CoNi12Cu3 (P4/mmm)

The starting structure is a calculated one from the Alexandria database (agm005892397).

How was it computed?
Structure relaxed by r2SCAN in our DFT code. Relaxed separately: the hybrid HSE06 (our DFT code) and PBEsol (our DFT code).

Computing times, on virtual CPUs of a shared AMD EPYC server
Method | k-points | One run
r2SCAN (our DFT code) | 9×9×2 | 84 s on 2 CPUs
PBEsol (our DFT code) | 9×9×2 | 87 s on 1 CPU
r2SCAN+rVV10 (our DFT code) | 9×9×2 | 68 s on 2 CPUs
HSE06 (our DFT code) | 9×9×2 | 3.1 min on 16 CPUs
PBEsol+DMFT (w2dynamics) | 10×10×2 | not given
One run is the wall time to compute the 16-atom cell from scratch, at fixed geometry with those k-points, plus any analysis of its bands, orbitals and charges, which differs between methods. DMFT's k-points and times are for primitive cells, which can have fewer atoms, and one run covers its bands and all the iterations of its loop.

r2SCAN tends to overstate a metal's moments. HSE06 tends to make a metal's bands too wide and its moments too large, so a GGA is often nearer to measurement. The density of states is a broadened average over interpolated bands, and can be 20% or more from the value at the Fermi level itself. The spins were started parallel, and another order may lie lower.

What does the calculation predict?
Property | r2SCAN | HSE06 | PBEsol
Formation energy (eV/atom) | 0.035 | 0.017 | 0.023
Spin moment per atom (μB) | 0.57 | 0.69 | 0.51
Volume per atom (Å³) | 10.66 | 11.09 | 10.53
Bulk modulus (GPa) | 209 | n/a | 218
Density of states within 0.4 eV of E_F (states/eV per atom) | 1.05 | 0.42 | 1.39

It has no band gap in r2SCAN, and the states at the Fermi level are mainly Ni d. It has none in HSE06 either. VdW-DF2 in the program VASP disagrees on the volume per atom, giving 11.97 Å³. Dynamical mean-field theory (PBEsol+DMFT in w2dynamics; U = 7.3 eV and J = 0.88 eV on Co d; U = 8.5 eV and J = 0.93 eV on Ni d) describes the paramagnet at 600 K. Such results depend on U and J. The paramagnet is a metal whose quasiparticles are damped, so its mass enhancement is rough. It has a mass enhancement of 2.5 and unscreened d moments of up to 1.3 μB.

What is known of its stability?
At 0 K, PBEsol finds no imaginary vibration at the zone centre. In r2SCAN it is unstable against its elements.

Where are the atoms?
data_CoNi12Cu3
_symmetry_space_group_name_H-M 'P4/mmm'
_symmetry_Int_Tables_number 123
_cell_length_a 3.495
_cell_length_b 3.495
_cell_length_c 13.964
_cell_angle_alpha 90
_cell_angle_beta 90
_cell_angle_gamma 90
loop_
_atom_site_label
_atom_site_fract_x
_atom_site_fract_y
_atom_site_fract_z
Co1 0 0 0
Ni1 0.5 0.5 0
Ni2 0.5 0.5 0.5
Ni3 0.5 0.5 0.2493
Ni4 0 0.5 0.1228
Ni5 0 0.5 0.3747
Cu1 0 0 0.5
Cu2 0 0 0.2497